Relaxed structures: ZrWN2

In ZrWN2, every W atom was replaced by Cr or Mo. Each began in the structure of ZrWN2, and the atoms and the lattice relaxed within its symmetry.

ZrWN2 (P-6), relaxed in rev-vdW-DF2 (VASP):
{"group": "P-6", "cell": {"a": 5.269, "c": 5.857}, "sites": [["N", "3j", 0.0156, 0.412, 0], ["N", "3k", 0.0162, 0.3896, 0.5], ["W", "1b", 0, 0, 0.5], ["W", "2h", "1/3", "2/3", 0.2496], ["Zr", "1a", 0, 0, 0], ["Zr", "2i", "2/3", "1/3", 0.2506]]}

ZrWN2 (P-6), relaxed in TPSS (VASP):
{"group": "P-6", "cell": {"a": 5.281, "c": 5.887}, "sites": [["N", "3j", 0.0149, 0.4121, 0], ["N", "3k", 0.0155, 0.3901, 0.5], ["W", "1b", 0, 0, 0.5], ["W", "2h", "1/3", "2/3", 0.2495], ["Zr", "1a", 0, 0, 0], ["Zr", "2i", "2/3", "1/3", 0.2506]]}

ZrCrN2 (P-6), relaxed in r2SCAN (VASP):
{"group": "P-6", "cell": {"a": 5.135, "c": 5.693}, "sites": [["Cr", "1b", 0, 0, 0.5], ["Cr", "2h", "1/3", "2/3", 0.2537], ["N", "3j", 0.0208, 0.4194, 0], ["N", "3k", 0.0236, 0.3714, 0.5], ["Zr", "1a", 0, 0, 0], ["Zr", "2i", "2/3", "1/3", 0.2518]]}

ZrCrN2 (P-6), relaxed in PBEsol (Quantum ESPRESSO):
{"group": "P-6", "cell": {"a": 5.094, "c": 5.632}, "sites": [["Cr", "1b", 0, 0, 0.5], ["Cr", "2h", "1/3", "2/3", 0.2528], ["N", "3j", 0.0243, 0.4234, 0], ["N", "3k", 0.027, 0.3751, 0.5], ["Zr", "1a", 0, 0, 0], ["Zr", "2i", "2/3", "1/3", 0.2523]]}

ZrCrN2 (P-6), relaxed in rev-vdW-DF2 (VASP):
{"group": "P-6", "cell": {"a": 5.13, "c": 5.681}, "sites": [["Cr", "1b", 0, 0, 0.5], ["Cr", "2h", "1/3", "2/3", 0.2539], ["N", "3j", 0.0224, 0.4213, 0], ["N", "3k", 0.0248, 0.3744, 0.5], ["Zr", "1a", 0, 0, 0], ["Zr", "2i", "2/3", "1/3", 0.2522]]}

ZrCrN2 (P-6), relaxed in TPSS (VASP):
{"group": "P-6", "cell": {"a": 5.136, "c": 5.704}, "sites": [["Cr", "1b", 0, 0, 0.5], ["Cr", "2h", "1/3", "2/3", 0.2536], ["N", "3j", 0.0221, 0.4217, 0], ["N", "3k", 0.0246, 0.3734, 0.5], ["Zr", "1a", 0, 0, 0], ["Zr", "2i", "2/3", "1/3", 0.252]]}

ZrMoN2 (P-6), relaxed in r2SCAN (VASP):
{"group": "P-6", "cell": {"a": 5.274, "c": 5.854}, "sites": [["Mo", "1b", 0, 0, 0.5], ["Mo", "2h", "1/3", "2/3", 0.2517], ["N", "3j", 0.0139, 0.409, 0], ["N", "3k", 0.0128, 0.3851, 0.5], ["Zr", "1a", 0, 0, 0], ["Zr", "2i", "2/3", "1/3", 0.2507]]}

ZrMoN2 (P-6), relaxed in PBEsol (Quantum ESPRESSO):
{"group": "P-6", "cell": {"a": 5.238, "c": 5.808}, "sites": [["Mo", "1b", 0, 0, 0.5], ["Mo", "2h", "1/3", "2/3", 0.2513], ["N", "3j", 0.0148, 0.4107, 0], ["N", "3k", 0.0141, 0.3868, 0.5], ["Zr", "1a", 0, 0, 0], ["Zr", "2i", "2/3", "1/3", 0.2509]]}

ZrMoN2 (P-6), relaxed in rev-vdW-DF2 (VASP):
{"group": "P-6", "cell": {"a": 5.267, "c": 5.843}, "sites": [["Mo", "1b", 0, 0, 0.5], ["Mo", "2h", "1/3", "2/3", 0.2514], ["N", "3j", 0.0144, 0.4101, 0], ["N", "3k", 0.0137, 0.3861, 0.5], ["Zr", "1a", 0, 0, 0], ["Zr", "2i", "2/3", "1/3", 0.2509]]}

ZrMoN2 (P-6), relaxed in TPSS (VASP):
{"group": "P-6", "cell": {"a": 5.281, "c": 5.873}, "sites": [["Mo", "1b", 0, 0, 0.5], ["Mo", "2h", "1/3", "2/3", 0.2513], ["N", "3j", 0.0133, 0.4096, 0], ["N", "3k", 0.0125, 0.3868, 0.5], ["Zr", "1a", 0, 0, 0], ["Zr", "2i", "2/3", "1/3", 0.2508]]}
